Relaxed structures: Ga5PAs3Sb

In Ga5PAs3Sb, every As atom was replaced by N or Bi. Each began in the structure of Ga5PAs3Sb, and the atoms and the lattice relaxed within its symmetry.

Ga5PAs3Sb (R3m), relaxed in r2SCAN+SOC (our DFT code):
{"group": "R3m", "cell": {"a": 4.044, "c": 49.591}, "sites": [["As", "3a", 0, 0, 0.0018], ["As", "3a", 0, 0, 0.6028], ["As", "3a", 0, 0, 0.7966], ["Ga", "3a", 0, 0, 0.0514], ["Ga", "3a", 0, 0, 0.2532], ["Ga", "3a", 0, 0, 0.447], ["Ga", "3a", 0, 0, 0.6524], ["Ga", "3a", 0, 0, 0.8457], ["P", "3a", 0, 0, 0.3992], ["Sb", "3a", 0, 0, 0.1999]]}

Ga5PAs3Sb (R3m), relaxed in HSE06 (our DFT code):
{"group": "R3m", "cell": {"a": 4.052, "c": 49.7}, "sites": [["As", "3a", 0, 0, 0.2034], ["As", "3a", 0, 0, 0.3973], ["As", "3a", 0, 0, 0.9982], ["Ga", "3a", 0, 0, 0.1541], ["Ga", "3a", 0, 0, 0.3477], ["Ga", "3a", 0, 0, 0.553], ["Ga", "3a", 0, 0, 0.7469], ["Ga", "3a", 0, 0, 0.9486], ["P", "3a", 0, 0, 0.6007], ["Sb", "3a", 0, 0, 0.8001]]}

Ga5PAs3Sb (R3m), relaxed in HSE12s (our DFT code):
{"group": "R3m", "cell": {"a": 4.048, "c": 49.656}, "sites": [["As", "3a", 0, 0, 0.0018], ["As", "3a", 0, 0, 0.6027], ["As", "3a", 0, 0, 0.7966], ["Ga", "3a", 0, 0, 0.0514], ["Ga", "3a", 0, 0, 0.2531], ["Ga", "3a", 0, 0, 0.447], ["Ga", "3a", 0, 0, 0.6523], ["Ga", "3a", 0, 0, 0.8459], ["P", "3a", 0, 0, 0.3993], ["Sb", "3a", 0, 0, 0.1999]]}

Ga5PN3Sb (R3m), unstable to distortion according to a learned potential, relaxed in PBEsol (our DFT code):
{"group": "R3m", "cell": {"a": 3.262, "c": 51.372}, "sites": [["Ga", "3a", 0, 0, 0.0381], ["Ga", "3a", 0, 0, 0.2707], ["Ga", "3a", 0, 0, 0.442], ["Ga", "3a", 0, 0, 0.6548], ["Ga", "3a", 0, 0, 0.8265], ["N", "3a", 0, 0, 0.0009], ["N", "3a", 0, 0, 0.6175], ["N", "3a", 0, 0, 0.7857], ["P", "3a", 0, 0, 0.3952], ["Sb", "3a", 0, 0, 0.2186]]}

Ga5PN3Sb (R3m), unstable to distortion according to a learned potential, relaxed in HSE06 (our DFT code):
{"group": "R3m", "cell": {"a": 3.282, "c": 52.356}, "sites": [["Ga", "3a", 0, 0, 0.1772], ["Ga", "3a", 0, 0, 0.344], ["Ga", "3a", 0, 0, 0.5604], ["Ga", "3a", 0, 0, 0.727], ["Ga", "3a", 0, 0, 0.9618], ["N", "3a", 0, 0, 0.2164], ["N", "3a", 0, 0, 0.3807], ["N", "3a", 0, 0, 0.9984], ["P", "3a", 0, 0, 0.606], ["Sb", "3a", 0, 0, 0.7781]]}

Ga5PN3Sb (R3m), unstable to distortion according to a learned potential, relaxed in HSE12s (our DFT code):
{"group": "R3m", "cell": {"a": 3.272, "c": 52.331}, "sites": [["Ga", "3a", 0, 0, 0.0381], ["Ga", "3a", 0, 0, 0.2733], ["Ga", "3a", 0, 0, 0.4395], ["Ga", "3a", 0, 0, 0.656], ["Ga", "3a", 0, 0, 0.8225], ["N", "3a", 0, 0, 0.0016], ["N", "3a", 0, 0, 0.6194], ["N", "3a", 0, 0, 0.7834], ["P", "3a", 0, 0, 0.394], ["Sb", "3a", 0, 0, 0.2221]]}

Ga5PBi3Sb (R3m), relaxed in PBEsol (our DFT code):
{"group": "R3m", "cell": {"a": 4.319, "c": 53.146}, "sites": [["Bi", "3a", 0, 0, 0.2028], ["Bi", "3a", 0, 0, 0.3994], ["Bi", "3a", 0, 0, 0.996], ["Ga", "3a", 0, 0, 0.1515], ["Ga", "3a", 0, 0, 0.3481], ["Ga", "3a", 0, 0, 0.5552], ["Ga", "3a", 0, 0, 0.7517], ["Ga", "3a", 0, 0, 0.9442], ["P", "3a", 0, 0, 0.5995], ["Sb", "3a", 0, 0, 0.8014]]}

Ga5PBi3Sb (R3m), relaxed in N12 (VASP):
{"group": "R3m", "cell": {"a": 4.334, "c": 53.39}, "sites": [["Bi", "3a", 0, 0, 0.2027], ["Bi", "3a", 0, 0, 0.3996], ["Bi", "3a", 0, 0, 0.996], ["Ga", "3a", 0, 0, 0.1514], ["Ga", "3a", 0, 0, 0.3482], ["Ga", "3a", 0, 0, 0.5552], ["Ga", "3a", 0, 0, 0.752], ["Ga", "3a", 0, 0, 0.944], ["P", "3a", 0, 0, 0.5993], ["Sb", "3a", 0, 0, 0.8015]]}

Ga5PBi3Sb (R3m), relaxed in r2SCAN+SOC (our DFT code):
{"group": "R3m", "cell": {"a": 4.343, "c": 53.344}, "sites": [["Bi", "3a", 0, 0, 0.2029], ["Bi", "3a", 0, 0, 0.3994], ["Bi", "3a", 0, 0, 0.996], ["Ga", "3a", 0, 0, 0.1515], ["Ga", "3a", 0, 0, 0.348], ["Ga", "3a", 0, 0, 0.5553], ["Ga", "3a", 0, 0, 0.7517], ["Ga", "3a", 0, 0, 0.9441], ["P", "3a", 0, 0, 0.5996], ["Sb", "3a", 0, 0, 0.8015]]}

Ga5PBi3Sb (R3m), relaxed in HSE06 (our DFT code):
{"group": "R3m", "cell": {"a": 4.34, "c": 53.213}, "sites": [["Bi", "3a", 0, 0, 0.2028], ["Bi", "3a", 0, 0, 0.3995], ["Bi", "3a", 0, 0, 0.9964], ["Ga", "3a", 0, 0, 0.1514], ["Ga", "3a", 0, 0, 0.3481], ["Ga", "3a", 0, 0, 0.5548], ["Ga", "3a", 0, 0, 0.7515], ["Ga", "3a", 0, 0, 0.9447], ["P", "3a", 0, 0, 0.5994], ["Sb", "3a", 0, 0, 0.8014]]}

Ga5PBi3Sb (R3m), relaxed in HSE12s (our DFT code):
{"group": "R3m", "cell": {"a": 4.336, "c": 53.169}, "sites": [["Bi", "3a", 0, 0, 0.0036], ["Bi", "3a", 0, 0, 0.6005], ["Bi", "3a", 0, 0, 0.7972], ["Ga", "3a", 0, 0, 0.0553], ["Ga", "3a", 0, 0, 0.2485], ["Ga", "3a", 0, 0, 0.4452], ["Ga", "3a", 0, 0, 0.6519], ["Ga", "3a", 0, 0, 0.8485], ["P", "3a", 0, 0, 0.4006], ["Sb", "3a", 0, 0, 0.1986]]}
